Crystal record: Al4NP3 (R3m)

Al4NP3 was built from Ga4NP3 (R3m; itself made from GaP by substitution) by replacing Ga by Al.

How was it computed?
PBE: plane-wave DFT, gave the structure
HSE03: hybrid DFT, at the PBE geometry
PET-MAD-S 1.6: machine-learned potential, relaxed for itself
r2SCAN: meta-GGA DFT, relaxed for itself

Computing times, on virtual CPUs of a shared Intel Xeon (Granite Rapids) server
Method | k-points | One run
PBE | 8×8×8 | 88 s on 1 CPU
r2SCAN | 8×8×8 | 33 s on 1 CPU
HSE03 | 5×5×5 | 4.5 min on 1 CPU
PET-MAD-S 1.6 | n/a | under 1 s on 1 CPU
One run is the wall time to compute the 8-atom cell from scratch, at fixed geometry with those k-points, plus any analysis of its bands, orbitals and charges, which differs between methods.

The formation energy's elemental references include orthorhombic P.

Where are the atoms?
The crystal is trigonal, R3m (No. 160, hexagonal axes), with a = 3.709 Å, c = 36.582 Å. Its sites are N 3a (0, 0, 0.5616); P 3a (0, 0, 0.0621), 3a (0, 0, 0.8179), 3a (0, 0, 0.3064); Al 3a (0, 0, 0.9973), 3a (0, 0, 0.7531), 3a (0, 0, 0.5096), 3a (0, 0, 0.2418).

What is known of its stability?
At 0 K, PBE finds no imaginary vibration at the zone centre.

What does the calculation predict?
Property | Method and value
Band gap (eV) | PBE gives 0.41, HSE03 gives 0.98, r2SCAN gives 0.87
Formation energy (eV/atom) | PBE gives −0.577, PET-MAD-S 1.6 gives −0.698, r2SCAN gives −0.699
Volume per atom (Å³) | PBE gives 18.16, PET-MAD-S 1.6 gives 17.83, r2SCAN gives 17.84
Bulk modulus (GPa) | PBE gives 93, PET-MAD-S 1.6 gives 97
Harmonic-mean electron mass (m_e) | PBE gives 0.180, r2SCAN gives 0.229
Harmonic-mean hole mass (m_e) | PBE gives 0.36, r2SCAN gives 0.41
Shear modulus (GPa) | PBE gives 44, PET-MAD-S 1.6 gives 51

In PBE the gap is direct; the valence edge is mainly P p; the conduction edge is mainly Al s and N s.